Relaxed structures: ScAl5N6

In ScAl5N6, every Sc atom was replaced by B, Y or In. Each began in the structure of ScAl5N6, and the atoms and the lattice relaxed within its symmetry.

ScAl5N6 (R32), relaxed in revPBE (Quantum ESPRESSO):
{"group": "R32", "cell": {"a": 5.879, "c": 12.84}, "sites": [["Al", "6c", 0, 0, 0.1684], ["Al", "9d", 0, 0.3279, 0], ["N", "3a", 0, 0, 0], ["N", "6c", 0, 0, 0.3303], ["N", "9e", 0, 0.3553, 0.5], ["Sc", "3b", 0, 0, 0.5]]}

ScAl5N6 (R32), relaxed in LDA (SIESTA):
{"group": "R32", "cell": {"a": 5.793, "c": 12.503}, "sites": [["Al", "6c", 0, 0, 0.1674], ["Al", "9d", 0, 0.329, 0], ["N", "3a", 0, 0, 0], ["N", "6c", 0, 0, 0.3298], ["N", "9e", 0, 0.3541, 0.5], ["Sc", "3b", 0, 0, 0.5]]}

BAl5N6 (R32), unstable to distortion according to a learned potential, relaxed in LDA (SIESTA):
{"group": "R32", "cell": {"a": 5.382, "c": 13.355}, "sites": [["Al", "6c", 0, 0, 0.1672], ["Al", "9d", 0, 0.342, 0], ["B", "3b", 0, 0, 0.5], ["N", "3a", 0, 0, 0], ["N", "6c", 0, 0, 0.3106], ["N", "9e", 0, 0.281, 0.5]]}

YAl5N6 (R32), unstable to distortion according to a learned potential, relaxed in PBE (VASP):
{"group": "R32", "cell": {"a": 5.927, "c": 13.23}, "sites": [["Al", "6c", 0, 0, 0.1717], ["Al", "9d", 0, 0.3218, 0], ["N", "3a", 0, 0, 0], ["N", "6c", 0, 0, 0.3275], ["N", "9e", 0, 0.3724, 0.5], ["Y", "3b", 0, 0, 0.5]]}

YAl5N6 (R32), unstable to distortion according to a learned potential, relaxed in LDA (SIESTA):
{"group": "R32", "cell": {"a": 5.865, "c": 12.94}, "sites": [["Al", "6c", 0, 0, 0.1702], ["Al", "9d", 0, 0.3232, 0], ["N", "3a", 0, 0, 0], ["N", "6c", 0, 0, 0.3268], ["N", "9e", 0, 0.3712, 0.5], ["Y", "3b", 0, 0, 0.5]]}

InAl5N6 (R32), unstable to distortion according to a learned potential, relaxed in revPBE (Quantum ESPRESSO):
{"group": "R32", "cell": {"a": 5.863, "c": 13.312}, "sites": [["Al", "6c", 0, 0, 0.1687], ["Al", "9d", 0, 0.327, 0], ["In", "3b", 0, 0, 0.5], ["N", "3a", 0, 0, 0], ["N", "6c", 0, 0, 0.3287], ["N", "9e", 0, 0.3629, 0.5]]}

InAl5N6 (R32), unstable to distortion according to a learned potential, relaxed in LDA (SIESTA):
{"group": "R32", "cell": {"a": 5.788, "c": 12.934}, "sites": [["Al", "6c", 0, 0, 0.1676], ["Al", "9d", 0, 0.3279, 0], ["In", "3b", 0, 0, 0.5], ["N", "3a", 0, 0, 0], ["N", "6c", 0, 0, 0.3278], ["N", "9e", 0, 0.3623, 0.5]]}

YAl5N6 (R32), held on the lattice of ScAl5N6, relaxed in PBE (VASP):
{"group": "R32", "cell": {"a": 5.863, "c": 12.759}, "sites": [["Al", "6c", 0, 0, 0.1691], ["Al", "9d", 0, 0.3237, 0], ["N", "3a", 0, 0, 0], ["N", "6c", 0, 0, 0.326], ["N", "9e", 0, 0.3713, 0.5], ["Y", "3b", 0, 0, 0.5]]}

YAl5N6 (R32), held on the lattice of ScAl5N6, relaxed in LDA (SIESTA):
{"group": "R32", "cell": {"a": 5.793, "c": 12.504}, "sites": [["Al", "6c", 0, 0, 0.1678], ["Al", "9d", 0, 0.325, 0], ["N", "3a", 0, 0, 0], ["N", "6c", 0, 0, 0.3254], ["N", "9e", 0, 0.3703, 0.5], ["Y", "3b", 0, 0, 0.5]]}
